Computed properties of Fe2AlGaF10 (C2/m)

This crystal was modelled from FeAlF5 (Immm) by replacing 50% of the Al by Ga in an ordered pattern.

Method
VASP relaxed the cell in PBE, with PBE PAW potentials (F, Al, Fe, Ga_d), a 520 eV cutoff, Gaussian smearing of 0.02 eV. That geometry also served for the hybrid HSE06 (VASP). A copy was also relaxed with the machine-learned potential SevenNet-0.

Computing times, on virtual CPUs of a shared server
Method | k-points | One run
PBE (VASP) | 5×5×4 | not given
r2SCAN (GPAW) | 5×5×4 | 5.3 min on 8 CPUs
HSE06 (VASP) | 3×3×2 | not given
SevenNet-0 | n/a | under 1 s on 1 CPU
One run is the wall time to compute the 14-atom cell from scratch, at fixed geometry with those k-points, plus any analysis of its bands, orbitals and charges, which differs between methods.

The spins were started parallel, and another order may lie lower.

Properties
Property | Method and value
Band gap (eV) | PBE gives 0.58, HSE06 gives 3.94
Formation energy (eV/atom) | PBE gives −2.555
Spin moment per atom (μB) | PBE gives 0.57, HSE06 gives 0.57
Volume per atom (Å³) | PBE gives 12.74, SevenNet-0 gives 12.81

In PBE the valence edge is mainly Fe d; the conduction edge is mainly Fe d. Local-orbital LDA in the program SIESTA disagrees on the volume per atom, giving 11.40 Å³.

Stability
At 0 K, SevenNet-0 finds it unstable, with imaginary vibration in a supercell of 56 atoms (down to 29i cm⁻¹).

Structure
The crystal is monoclinic (C2/m). Its primitive cell in extended XYZ format, in Å:
14
Lattice="-1.8465 3.1764 -3.8038 -1.8465 -3.1764 -3.8038 -7.3833 0 -0.0013" pbc="T T T"
F -3.692 1.912 -3.804
F -7.384 1.847 -3.805
F -7.384 -1.847 -3.805
F -3.692 -1.912 -3.804
F -3.649 0 -5.719
F -7.431 0 -5.632
F -3.736 0 -1.889
F -7.337 0 -1.977
F -9.177 0 -3.751
F -5.591 0 -3.859
Ga -3.692 0 -3.804
Al -7.384 0 -3.805
Fe -7.358 0 -0.043
Fe -7.41 0 -7.566